MgHg5Se3Te3 (P3m1)

MgHg5Se3Te3 was built from MgCd5Se3Te3 (P3m1; itself made from CdTe by substitution) by replacing Cd by Hg.

PBEsol: plane-wave DFT, gave the structure
PET-OMat-S: machine-learned potential, relaxed for itself

Computing times, on virtual CPUs of a shared Intel Xeon (Granite Rapids) server
Method | k-points | One run
PBEsol | 6×6×1 | 1.7 min on 1 CPU
HSEsol | 4×4×1 | 4.5 min on 2 CPUs
PET-OMat-S | n/a | under 1 s on 1 CPU
One run is the wall time to compute the 12-atom cell from scratch, at fixed geometry with those k-points, plus any analysis of its bands, orbitals and charges, which differs between methods.

Trigonal, P3m1 (No. 156), with a = 4.456 Å, c = 21.825 Å
Mg 1b (1/3, 2/3, 0.1583)
Se 1a (0, 0, 0.1307), 1a (0, 0, 0.4574), 1a (0, 0, 0.7934)
Hg 1a (0, 0, 0.0085), 1a (0, 0, 0.3358), 1b (1/3, 2/3, 0.4937), 1a (0, 0, 0.6716), 1b (1/3, 2/3, 0.8301)
Te 1b (1/3, 2/3, 0.2873), 1b (1/3, 2/3, 0.6234), 1b (1/3, 2/3, 0.9599)

Mg has 3 Se at 2.64 and 1 Te at 2.82 Å.

Method | Formation energy (eV/atom) | Volume per atom (Å³) | Bulk modulus (GPa) | Highest TO phonon at Γ (cm⁻¹)
PBEsol | −0.303 | 31.28 | 44 | 241
PET-OMat-S | −0.316 | 33.23 | 36 | 230

It has no band gap in PBEsol.

At 0 K, PBEsol finds no imaginary vibration at the zone centre.